Relaxed structures: TaNb3As2P2

A uniaxial stress strained TaNb3As2P2 along [100]. Positive strain is tensile. Indices refer to the conventional cell of the ordered crystal (Cm). The atoms and the rest of the lattice relaxed, so that the only stress is the imposed one.

TaNb3As2P2 (Cm), relaxed in PBE (GPAW):
{"group": "Cm", "cell": {"a": 12.083, "b": 3.38, "c": 6.862, "beta": 106.5}, "sites": [["As", "2a", 0.0826, 0, 0.5411], ["As", "2a", 0.0829, 0, 0.0417], ["Nb", "2a", 0.2547, 0, 0.3774], ["Nb", "2a", 0.4954, 0, 0.2473], ["Nb", "2a", 0.4956, 0, 0.7482], ["P", "2a", 0.3322, 0.5, 0.1662], ["P", "2a", 0.3324, 0.5, 0.6662], ["Ta", "2a", 0.2547, 0, 0.8773]]}

TaNb3As2P2 (Cm), -0.8% uniaxial strain along [100], relaxed in PBE (GPAW):
{"group": "Cm", "cell": {"a": 11.987, "b": 3.386, "c": 6.876, "beta": 106.44}, "sites": [["As", "2a", 0.0823, 0, 0.5412], ["As", "2a", 0.0826, 0, 0.0417], ["Nb", "2a", 0.2548, 0, 0.3772], ["Nb", "2a", 0.4957, 0, 0.248], ["Nb", "2a", 0.4959, 0, 0.7489], ["P", "2a", 0.332, 0.5, 0.1655], ["P", "2a", 0.3322, 0.5, 0.6656], ["Ta", "2a", 0.255, 0, 0.8771]]}

TaNb3As2P2 (Cm), +0.8% uniaxial strain along [100], relaxed in PBE (GPAW):
{"group": "Cm", "cell": {"a": 12.18, "b": 3.374, "c": 6.848, "beta": 106.56}, "sites": [["As", "2a", 0.4168, 0.5, 0.9584], ["As", "2a", 0.4172, 0.5, 0.459], ["Nb", "2a", 0.0046, 0.5, 0.2525], ["Nb", "2a", 0.0049, 0.5, 0.7534], ["Nb", "2a", 0.2455, 0.5, 0.6224], ["P", "2a", 0.1673, 0, 0.3332], ["P", "2a", 0.1675, 0, 0.8332], ["Ta", "2a", 0.2455, 0.5, 0.1226]]}

TaNb3As2P2 (Cm), +1.6% uniaxial strain along [100], relaxed in PBE (GPAW):
{"group": "Cm", "cell": {"a": 12.276, "b": 3.368, "c": 6.835, "beta": 106.62}, "sites": [["As", "2a", 0.4166, 0.5, 0.9585], ["As", "2a", 0.417, 0.5, 0.4591], ["Nb", "2a", 0.0049, 0.5, 0.2532], ["Nb", "2a", 0.0052, 0.5, 0.7542], ["Nb", "2a", 0.2457, 0.5, 0.6222], ["P", "2a", 0.1671, 0, 0.3326], ["P", "2a", 0.1673, 0, 0.8326], ["Ta", "2a", 0.2457, 0.5, 0.1224]]}

TaNb3As2P2 (Cm), +1.6% uniaxial strain along [100], other dimensions held, relaxed in PBE (GPAW):
{"group": "Cm", "cell": {"a": 12.277, "b": 3.38, "c": 6.871, "beta": 106.74}, "sites": [["As", "2a", 0.4167, 0.5, 0.9586], ["As", "2a", 0.4171, 0.5, 0.4592], ["Nb", "2a", 0.0048, 0.5, 0.2532], ["Nb", "2a", 0.005, 0.5, 0.7542], ["Nb", "2a", 0.2456, 0.5, 0.6221], ["P", "2a", 0.1672, 0, 0.3325], ["P", "2a", 0.1674, 0, 0.8327], ["Ta", "2a", 0.2456, 0.5, 0.1223]]}
